Relaxed structures: MgPb2S2Se

In MgPb2S2Se, one Se atom in 5 was replaced by P, As or Sb. All runs used one cell of 30 atoms, in which the atoms and the lattice relaxed.

MgPb2S2Se (I4/mmm), relaxed in optPBE-vdW (VASP):
{"group": "I4/mmm", "cell": {"a": 4.175, "c": 17.578}, "sites": [["Mg", "2b", 0, 0, 0.5], ["Pb", "4e", 0, 0, 0.1653], ["S", "4e", 0, 0, 0.3531], ["Se", "2a", 0, 0, 0]]}

P substituting for Se in MgPb2S2Se (I4/mmm), 1 in 5, relaxed in r2SCAN (our DFT code):
{"group": "I4/m", "cell": {"a": 9.235, "c": 17.376}, "sites": [["Mg", "2b", 0, 0, 0.5], ["Mg", "8h", 0.0952, 0.2789, 0], ["P", "2a", 0, 0, 0], ["Pb", "4e", 0, 0, 0.157], ["Pb", "16i", 0.099, 0.2992, 0.3353], ["S", "4e", 0, 0, 0.3526], ["S", "16i", 0.0994, 0.3015, 0.1487], ["Se", "8h", 0.1066, 0.2975, 0.5]]}

P substituting for Se in MgPb2S2Se (I4/mmm), 1 in 5, relaxed in PBEsol (Quantum ESPRESSO):
{"group": "I4/m", "cell": {"a": 9.124, "c": 17.153}, "sites": [["Mg", "2b", 0, 0, 0.5], ["Mg", "8h", 0.0965, 0.2831, 0], ["P", "2a", 0, 0, 0], ["Pb", "4e", 0, 0, 0.1585], ["Pb", "16i", 0.0994, 0.2991, 0.3332], ["S", "4e", 0, 0, 0.3488], ["S", "16i", 0.1, 0.3006, 0.1518], ["Se", "8h", 0.0995, 0.2986, 0.5]]}

P substituting for Se in MgPb2S2Se (I4/mmm), 1 in 5, relaxed in optPBE-vdW (VASP):
{"group": "I4/m", "cell": {"a": 9.331, "c": 17.489}, "sites": [["Mg", "2b", 0, 0, 0.5], ["Mg", "8h", 0.0946, 0.2763, 0], ["P", "2a", 0, 0, 0], ["Pb", "4e", 0, 0, 0.1591], ["Pb", "16i", 0.0989, 0.2994, 0.3343], ["S", "4e", 0, 0, 0.3528], ["S", "16i", 0.0992, 0.3016, 0.1484], ["Se", "8h", 0.1095, 0.2972, 0.5]]}

As substituting for Se in MgPb2S2Se (I4/mmm), 1 in 5, relaxed in r2SCAN (our DFT code):
{"group": "I4/m", "cell": {"a": 9.233, "c": 17.438}, "sites": [["As", "2a", 0, 0, 0], ["Mg", "2b", 0, 0, 0.5], ["Mg", "8h", 0.0975, 0.2908, 0], ["Pb", "4e", 0, 0, 0.1599], ["Pb", "16i", 0.0994, 0.2995, 0.3351], ["S", "4e", 0, 0, 0.3532], ["S", "16i", 0.1, 0.3016, 0.1484], ["Se", "8h", 0.0976, 0.2993, 0.5]]}

As substituting for Se in MgPb2S2Se (I4/mmm), 1 in 5, relaxed in PBEsol (Quantum ESPRESSO):
{"group": "I4/m", "cell": {"a": 9.136, "c": 17.193}, "sites": [["As", "2a", 0, 0, 0], ["Mg", "2b", 0, 0, 0.5], ["Mg", "8h", 0.0982, 0.2914, 0], ["Pb", "4e", 0, 0, 0.1623], ["Pb", "16i", 0.0998, 0.2997, 0.3332], ["S", "4e", 0, 0, 0.3488], ["S", "16i", 0.1002, 0.3007, 0.152], ["Se", "8h", 0.0945, 0.2988, 0.5]]}

As substituting for Se in MgPb2S2Se (I4/mmm), 1 in 5, relaxed in optPBE-vdW (VASP):
{"group": "I4/m", "cell": {"a": 9.325, "c": 17.548}, "sites": [["As", "2a", 0, 0, 0], ["Mg", "2b", 0, 0, 0.5], ["Mg", "8h", 0.0978, 0.2924, 0], ["Pb", "4e", 0, 0, 0.1619], ["Pb", "16i", 0.0995, 0.2996, 0.3339], ["S", "4e", 0, 0, 0.3527], ["S", "16i", 0.1002, 0.3012, 0.1485], ["Se", "8h", 0.0967, 0.2995, 0.5]]}

Sb substituting for Se in MgPb2S2Se (I4/mmm), 1 in 5, spin-polarized, relaxed in r2SCAN (our DFT code):
{"group": "I4/m", "cell": {"a": 9.287, "c": 17.446}, "sites": [["Mg", "2b", 0, 0, 0.5], ["Mg", "8h", 0.0933, 0.3064, 0], ["Pb", "4e", 0, 0, 0.1705], ["Pb", "16i", 0.1003, 0.3017, 0.3347], ["S", "4e", 0, 0, 0.3488], ["S", "16i", 0.0997, 0.3004, 0.1501], ["Sb", "2a", 0, 0, 0], ["Se", "8h", 0.0837, 0.2972, 0.5]]}

Sb substituting for Se in MgPb2S2Se (I4/mmm), 1 in 5, spin-polarized, relaxed in PBEsol (Quantum ESPRESSO):
{"group": "I4/m", "cell": {"a": 9.175, "c": 17.261}, "sites": [["Mg", "2b", 0, 0, 0.5], ["Mg", "8h", 0.1004, 0.3062, 0], ["Pb", "4e", 0, 0, 0.1705], ["Pb", "16i", 0.1002, 0.3011, 0.3329], ["S", "4e", 0, 0, 0.3493], ["S", "16i", 0.1004, 0.3008, 0.1521], ["Sb", "2a", 0, 0, 0], ["Se", "8h", 0.0907, 0.2979, 0.5]]}

Sb substituting for Se in MgPb2S2Se (I4/mmm), 1 in 5, spin-polarized, relaxed in optPBE-vdW (VASP):
{"group": "I4/m", "cell": {"a": 9.368, "c": 17.649}, "sites": [["Mg", "2b", 0, 0, 0.5], ["Mg", "8h", 0.0967, 0.314, 0], ["Pb", "4e", 0, 0, 0.169], ["Pb", "16i", 0.1004, 0.2999, 0.3339], ["S", "4e", 0, 0, 0.3554], ["S", "16i", 0.1, 0.3019, 0.1487], ["Sb", "2a", 0, 0, 0], ["Se", "8h", 0.0926, 0.3004, 0.5]]}
